Orthorhombic MnCoPd2 from first principles

MnCoPd2 was modelled from MnCoNi2 (Pmmm; itself made from NiFe by substitution) by replacing Ni by Pd.

VASP relaxed the cell in PBEsol, with PBE PAW potentials (Mn_pv, Co, Pd), a 500 eV cutoff, Gaussian smearing of 0.1 eV. A copy was also relaxed with the machine-learned potential MACE-MPA-0.

Computing times, on virtual CPUs of a shared server
Method | k-points | One run
PBEsol (VASP) | 9×9×8 | 2.5 min on 8 CPUs
MACE-MPA-0 | n/a | under 1 s on 1 CPU
One run is the wall time to compute the 8-atom cell from scratch, at fixed geometry with those k-points, plus any analysis of its bands, orbitals and charges, which differs between methods.

A machine-learned potential finds that this structure, once disturbed, distorts and gains at least 9 meV per atom. The density of states is a broadened average over interpolated bands, and can be 20% or more from the value at the Fermi level itself. The formation energy's elemental references include antiferromagnetic fcc Mn. Bulk MnCoPd2 was computed with one antiparallel order, which can lower its symmetry. At its relaxed geometry under PBEsol, the parallel order ends about 60 meV per magnetic atom higher, and no other order was tried.

Formation energy (eV/atom): PBEsol gives −0.019, MACE-MPA-0 gives −0.069
Volume per atom (Å³): PBEsol gives 13.23, MACE-MPA-0 gives 14.27
Bulk modulus (GPa): MACE-MPA-0 gives 156
Density of states within 0.4 eV of E_F (states/eV per atom): PBEsol gives 1.05

It has no band gap in PBEsol, and the states at the Fermi level are mainly Co d and Pd d.

At 0 K, MACE-MPA-0 finds it unstable, with imaginary vibration at the zone centre (down to 53i cm⁻¹).

The crystal is orthorhombic, Pmmm (No. 47), with a = 2.699 Å, b = 3.636 Å, c = 5.392 Å. Its sites are Mn 1c (0, 0, 1/2); Co 1a (0, 0, 0); Pd 2t (1/2, 1/2, 0.245).